Sc6InAlN8 (P-42m)

The starting structure is that of Ga3AlN4 (P-43m), with Ga replaced by Sc and half of the Al replaced by In in one ordered arrangement.

The geometry is from PBEsol (VASP, 520 eV cutoff) under symmetry constraints. Single-point runs followed with the hybrid HSE06 (VASP). Values from the machine-learned potential PET-OMAD-S follow a separate relaxation.

Computing times, on virtual CPUs of a shared server
Method | k-points | One run
PBEsol (VASP) | 5×5×3 | 3 min on 1 CPU
r2SCAN (VASP) | 5×5×3 | 3.7 min on 2 CPUs
HSE06 (VASP) | 3×3×2 | 6 min on 8 CPUs
PET-OMAD-S | n/a | under 1 s on 1 CPU
One run is the wall time to compute the 16-atom cell from scratch, at fixed geometry with those k-points, plus any analysis of its bands, orbitals and charges, which differs between methods.

data_Sc6InAlN8
_symmetry_space_group_name_H-M 'P-42m'
_symmetry_Int_Tables_number 111
_cell_length_a 4.817
_cell_length_b 4.817
_cell_length_c 9.561
_cell_angle_alpha 90
_cell_angle_beta 90
_cell_angle_gamma 90
loop_
_atom_site_label
_atom_site_fract_x
_atom_site_fract_y
_atom_site_fract_z
N1 0.2585 0.2585 0.3666
N2 0.236 0.764 0.1137
Al1 0 0 0
Sc1 0 0.5 0.2407
Sc2 0.5 0.5 0
Sc3 0.5 0.5 0.5
In1 0 0 0.5

Sc has 4 N at 2.08 to 2.10 Å; Al has 4 N at 1.94 Å; In has 4 N at 2.17 Å.

At 0 K, PET-OMAD-S finds no imaginary vibration in a supercell of 64 atoms.

Band gap (eV): PBEsol gives 2.16, HSE06 gives 3.46
Formation energy (eV/atom): PBEsol gives −1.445, PET-OMAD-S gives −1.453
Volume per atom (Å³): PBEsol gives 13.87, PET-OMAD-S gives 13.82
Bulk modulus (GPa): PET-OMAD-S gives 146
Harmonic-mean electron mass (m_e): PBEsol gives 0.376
Harmonic-mean hole mass (m_e): PBEsol gives 2.97

In PBEsol the gap is direct; the valence edge is mainly N p.